Relaxed structures: Ag3Cd

A uniaxial stress strained Ag3Cd along [11-20]. Positive strain is tensile. The atoms and the rest of the lattice relaxed, so that the only stress is the imposed one.

Ag3Cd (P63/mmc), -1% uniaxial strain along [11-20], relaxed in PBEsol (VASP):
{"group": "Cmcm", "cell": {"a": 5.743, "b": 10.104, "c": 4.762}, "sites": [["Ag", "4c", 0, 0.166, 0.25], ["Ag", "8g", 0.2482, 0.0817, 0.75], ["Cd", "4c", 0, 0.3322, 0.75]]}

Ag3Cd (P63/mmc), +1% uniaxial strain along [11-20], relaxed in PBEsol (VASP):
{"group": "Cmcm", "cell": {"a": 5.859, "b": 9.996, "c": 4.743}, "sites": [["Ag", "4c", 0, 0.1647, 0.75], ["Ag", "8g", 0.2475, 0.0836, 0.25], ["Cd", "4c", 0, 0.3345, 0.25]]}

Ag3Cd (P63/mmc), +2% uniaxial strain along [11-20], relaxed in PBEsol (VASP):
{"group": "Cmcm", "cell": {"a": 5.918, "b": 9.945, "c": 4.734}, "sites": [["Ag", "4c", 0, 0.164, 0.75], ["Ag", "8g", 0.247, 0.0846, 0.25], ["Cd", "4c", 0, 0.3358, 0.25]]}

Ag3Cd (P63/mmc), +2% uniaxial strain along [11-20], other dimensions held, relaxed in PBEsol (VASP):
{"group": "Cmcm", "cell": {"a": 5.918, "b": 10.048, "c": 4.753}, "sites": [["Ag", "4c", 0, 0.1643, 0.75], ["Ag", "8g", 0.2471, 0.0839, 0.25], ["Cd", "4c", 0, 0.3349, 0.25]]}
